Sn3WSSe7 (Pm)

Sn3WSSe7 was built from Mo4SSe7 (Pm; itself made from MoSe2 by substitution) by replacing 25% of the Mo by W in an ordered pattern, then replacing Mo by Sn.

Our DFT code relaxed the cell in r2SCAN+rVV10, with our DFT code's soft PAW datasets, plane waves to 500 eV, Gaussian smearing of 0.1 eV. That geometry also served for mTASK (VASP). A copy was also relaxed with rVV10 (our DFT code).

Computing times, on virtual CPUs of a shared AMD EPYC server
Method | k-points | One run
r2SCAN+rVV10 (our DFT code) | 6×10×3 | 2.6 min on 2 CPUs
r2SCAN+rVV10 (VASP) | 6×10×3 | not given
rVV10 (our DFT code) | 6×10×3 | 2.9 min on 1 CPU
r2SCAN (our DFT code) | 6×10×3 | 1.8 min on 2 CPUs
mTASK (VASP) | 6×10×3 | not given
HSE06 (our DFT code) | 3×6×2 | 2.1 min on 2 CPUs
HISS (our DFT code) | 3×6×2 | 2.2 min on 2 CPUs
One run is the wall time to compute the 12-atom cell from scratch, at fixed geometry with those k-points, plus any analysis of its bands, orbitals and charges, which differs between methods.

An atom moved by 1.0 Å as the cell relaxed, so its bonds may not be those that it was built with. The cell's proportions changed by 32% as it relaxed. The formation energy's elemental references include the S8 molecule. mTASK is a more strongly nonlocal form of the meta-GGA TASK, made for the gaps of low-dimensional materials. The density of states is a broadened average over interpolated bands, and can be 20% or more from the value at the Fermi level itself.

data_Sn3WSSe7
_symmetry_space_group_name_H-M 'Pm'
_symmetry_Int_Tables_number 6
_cell_length_a 6.559
_cell_length_b 3.661
_cell_length_c 12.655
_cell_angle_alpha 90
_cell_angle_beta 100.37
_cell_angle_gamma 90
loop_
_atom_site_label
_atom_site_fract_x
_atom_site_fract_y
_atom_site_fract_z
S1 0.5668 0.5 0.8676
Se1 0.7817 0 0.1263
Se2 0.819 0.5 0.6235
Se3 0.8743 0 0.3817
Se4 0.3635 0.5 0.1156
Se5 0.316 0 0.6221
Se6 0.4369 0.5 0.38
Se7 0.0705 0 0.8823
W1 0.6913 0.5 0.2585
Sn1 0.692 0 0.7514
Sn2 0.1921 0 0.2386
Sn3 0.1959 0.5 0.7523

Formation energy (eV/atom): r2SCAN+rVV10 gives −0.338, rVV10 gives −0.238
Volume per atom (Å³): r2SCAN+rVV10 gives 24.91, rVV10 gives 25.94
Density of states within 0.4 eV of E_F (states/eV per atom): r2SCAN+rVV10 gives 0.26, rVV10 gives 0.36, mTASK gives 0.17

It has no band gap in r2SCAN+rVV10, and the states at the Fermi level are mainly Se p and W d.